Relaxed structures: Cu3AsS4

One point defect at a time was put into Cu3AsS4: S vacancy; As-on-S antisite; Cl interstitial. The perfect cell has 32 atoms. Its lattice was held, and the atoms relaxed.

A neutral S vacancy in Cu3AsS4 (P-43m), 32-atom cell, relaxed in r2SCAN:
{"group": "R3m", "cell": {"a": 14.882, "c": 9.113}, "sites": [["As", "3a", 0, 0, 0.9761], ["As", "9b", 0.1677, 0.3354, 0.3279], ["Cu", "9b", 0.1053, 0.2105, 0.6461], ["Cu", "9b", 0.166, 0.083, 0.336], ["Cu", "18c", 0.0857, 0.4163, 0.6762], ["S", "9b", 0.0003, 0.5001, 0.7441], ["S", "9b", 0.0837, 0.1674, 0.4127], ["S", "9b", 0.16, 0.08, 0.0876], ["S", "18c", 0.0013, 0.2502, 0.7601]]}

A neutral S vacancy in Cu3AsS4 (P-43m), 32-atom cell, relaxed in PBEsol:
{"group": "R3m", "cell": {"a": 14.784, "c": 9.053}, "sites": [["As", "3a", 0, 0, 0.9748], ["As", "9b", 0.1678, 0.3356, 0.3271], ["Cu", "9b", 0.1062, 0.2125, 0.6449], ["Cu", "9b", 0.1665, 0.0832, 0.3366], ["Cu", "18c", 0.086, 0.4162, 0.6767], ["S", "9b", 0.001, 0.5005, 0.7387], ["S", "9b", 0.0828, 0.1656, 0.4134], ["S", "9b", 0.1609, 0.0804, 0.0886], ["S", "18c", 0.0031, 0.2517, 0.7622]]}

A neutral As-on-S antisite in Cu3AsS4 (P-43m), 32-atom cell, relaxed in r2SCAN:
{"group": "R3m", "cell": {"a": 14.882, "c": 9.113}, "sites": [["As", "3a", 0, 0, 0.7288], ["As", "3a", 0, 0, 0.993], ["As", "9b", 0.167, 0.3339, 0.3305], ["Cu", "9b", 0.0878, 0.1755, 0.6667], ["Cu", "9b", 0.1646, 0.0823, 0.3345], ["Cu", "18c", 0, 0.2486, 0.0018], ["S", "9b", 0.0838, 0.1675, 0.419], ["S", "9b", 0.1657, 0.0829, 0.0862], ["S", "9b", 0.1674, 0.3347, 0.0785], ["S", "18c", 0.002, 0.2531, 0.7535]]}

A neutral As-on-S antisite in Cu3AsS4 (P-43m), 32-atom cell, relaxed in PBEsol:
{"group": "R3m", "cell": {"a": 14.784, "c": 9.053}, "sites": [["As", "3a", 0, 0, 0.7248], ["As", "3a", 0, 0, 0.9925], ["As", "9b", 0.167, 0.3341, 0.3298], ["Cu", "9b", 0.0885, 0.177, 0.6657], ["Cu", "9b", 0.1646, 0.0823, 0.3347], ["Cu", "18c", 0.0849, 0.4181, 0.6693], ["S", "9b", 0.0825, 0.1651, 0.4199], ["S", "9b", 0.1673, 0.3347, 0.0737], ["S", "9b", 0.1674, 0.0837, 0.0872], ["S", "18c", 0.0044, 0.2543, 0.7557]]}

A neutral Cl interstitial in Cu3AsS4 (P-43m), 32-atom cell, relaxed in r2SCAN:
33
Lattice="-5.2616 5.2616 5.2616 5.2616 -5.2616 5.2616 5.2616 5.2616 5.2616" pbc="T T T"
Cu 0.078 2.555 2.728
Cl 2.179 -1.649 3.77
S -1.327 1.349 4.014
S 1.35 3.963 3.976
S 4.058 1.468 4.099
S 4.118 -4.053 4.151
Cu 2.426 2.439 5.223
Cu -2.461 2.742 5.322
As 5.295 0.018 5.43
Cu 3 -2.812 5.656
S 1.154 1.225 6.614
S -1.144 4.023 6.616
S 4.034 -1.249 6.809
S 3.07 3.719 6.954
S 5.013 4.088 7.132
Cu 2.678 0.162 7.916
Cu -2.295 5.529 7.863
Cu 0.026 2.6 7.999
Cu 7.958 0.048 8.077
Cu 2.345 5.514 8.136
Cu 5.801 2.212 8.211
S 1.532 -1.258 9.234
S 4.03 1.438 9.251
S 1.228 3.977 9.364
Cu 2.76 2.788 10.549
As 5.248 5.123 10.497
As 0.379 0.083 10.589
As 5.345 0.065 10.557
S 1.569 6.506 11.795
S 1.566 1.48 11.926
S 6.549 1.507 11.923
S 3.935 4.036 11.986
Cu 5.306 2.822 13.278

A neutral Cl interstitial in Cu3AsS4 (P-43m), 32-atom cell, relaxed in PBEsol:
33
Lattice="-5.2269 5.2269 5.2269 5.2269 -5.2269 5.2269 5.2269 5.2269 5.2269" pbc="T T T"
Cu 0.1 2.544 2.718
Cl 2.128 -1.587 3.807
S 1.375 3.925 3.944
S -1.33 1.359 3.962
S 4.017 1.471 4.02
Cu 2.438 2.438 5.186
Cu -2.448 2.746 5.265
As -4.915 5.298 5.304
As 5.243 0.017 5.386
Cu 3.006 -2.8 5.614
S 1.166 1.209 6.544
S -1.15 3.96 6.591
S 3.999 -1.265 6.804
S 3.059 3.604 6.984
S 5.008 4.024 7.171
Cu -2.294 5.456 7.796
Cu 2.652 0.161 7.863
Cu 0.065 2.596 7.915
Cu 7.87 0.101 8.022
Cu 2.349 5.457 8.059
Cu 5.819 2.149 8.207
S 1.513 -1.247 9.158
S 3.968 1.46 9.162
S -1.15 1.267 9.277
S 1.253 3.942 9.285
As 5.186 5.073 10.403
As 5.302 0.074 10.483
Cu 2.735 2.767 10.497
S 1.578 6.501 11.697
S 1.55 1.464 11.853
S 6.532 1.509 11.858
S 3.879 4.014 11.936
Cu 5.275 2.812 13.176
